Relaxed structures: GeSb4Te7

In GeSb4Te7, one Te atom in 21 (site 3 of 4) was replaced by P, Br or Bi. All runs used one cell of 36 atoms, in which the atoms and the lattice relaxed.

GeSb4Te7 (P-3m1), relaxed in rev-vdW-DF2 (VASP):
{"group": "P-3m1", "cell": {"a": 4.308, "c": 23.493}, "sites": [["Ge", "1b", 0, 0, 0.5], ["Sb", "2d", "1/3", "2/3", 0.0845], ["Sb", "2d", "1/3", "2/3", 0.343], ["Te", "1a", 0, 0, 0], ["Te", "2c", 0, 0, 0.2694], ["Te", "2d", "1/3", "2/3", 0.5717], ["Te", "2d", "1/3", "2/3", 0.8417]]}

P substituting for Te (site 3 of 4) in GeSb4Te7 (P-3m1), 1 in 21, relaxed in rev-vdW-DF2 (VASP):
{"group": "P31m", "cell": {"a": 7.393, "c": 23.444}, "sites": [["Ge", "3c", 0, 0.2879, 0.4913], ["P", "1a", 0, 0, 0.4292], ["Sb", "1a", 0, 0, 0.6496], ["Sb", "1a", 0, 0, 0.9152], ["Sb", "2b", "1/3", "2/3", 0.6557], ["Sb", "2b", "1/3", "2/3", 0.915], ["Sb", "3c", 0, 0.6672, 0.0867], ["Sb", "3c", 0, 0.6758, 0.3482], ["Te", "1a", 0, 0, 0.1621], ["Te", "2b", "1/3", "2/3", 0.1614], ["Te", "2b", "1/3", "2/3", 0.4302], ["Te", "3c", 0, 0.3322, 0.7292], ["Te", "3c", 0, 0.3337, 0.0013], ["Te", "3c", 0, 0.3408, 0.2734], ["Te", "3c", 0, 0.6645, 0.5693], ["Te", "3c", 0, 0.6668, 0.8404]]}

Br substituting for Te (site 3 of 4) in GeSb4Te7 (P-3m1), 1 in 21, relaxed in rev-vdW-DF2 (VASP):
{"group": "P31m", "cell": {"a": 7.517, "c": 23.196}, "sites": [["Br", "1a", 0, 0, 0.573], ["Ge", "3c", 0, 0.3465, 0.4976], ["Sb", "1a", 0, 0, 0.0845], ["Sb", "1a", 0, 0, 0.3384], ["Sb", "2b", "1/3", "2/3", 0.0842], ["Sb", "2b", "1/3", "2/3", 0.3434], ["Sb", "3c", 0, 0.6586, 0.6579], ["Sb", "3c", 0, 0.6659, 0.916], ["Te", "1a", 0, 0, 0.8422], ["Te", "2b", "1/3", "2/3", 0.5725], ["Te", "2b", "1/3", "2/3", 0.8417], ["Te", "3c", 0, 0.3332, 0.0001], ["Te", "3c", 0, 0.3345, 0.2689], ["Te", "3c", 0, 0.3371, 0.7309], ["Te", "3c", 0, 0.6658, 0.4297], ["Te", "3c", 0, 0.6665, 0.1583]]}

Bi substituting for Te (site 3 of 4) in GeSb4Te7 (P-3m1), 1 in 21, relaxed in rev-vdW-DF2 (VASP):
{"group": "P31m", "cell": {"a": 7.453, "c": 23.439}, "sites": [["Bi", "1a", 0, 0, 0.5701], ["Ge", "3c", 0, 0.3386, 0.5013], ["Sb", "1a", 0, 0, 0.0842], ["Sb", "1a", 0, 0, 0.3435], ["Sb", "2b", "1/3", "2/3", 0.0848], ["Sb", "2b", "1/3", "2/3", 0.3426], ["Sb", "3c", 0, 0.6677, 0.9149], ["Sb", "3c", 0, 0.6767, 0.6577], ["Te", "1a", 0, 0, 0.84], ["Te", "2b", "1/3", "2/3", 0.5714], ["Te", "2b", "1/3", "2/3", 0.8408], ["Te", "3c", 0, 0.3307, 0.7321], ["Te", "3c", 0, 0.3334, 0.9997], ["Te", "3c", 0, 0.3344, 0.2686], ["Te", "3c", 0, 0.6661, 0.1589], ["Te", "3c", 0, 0.6688, 0.4277]]}
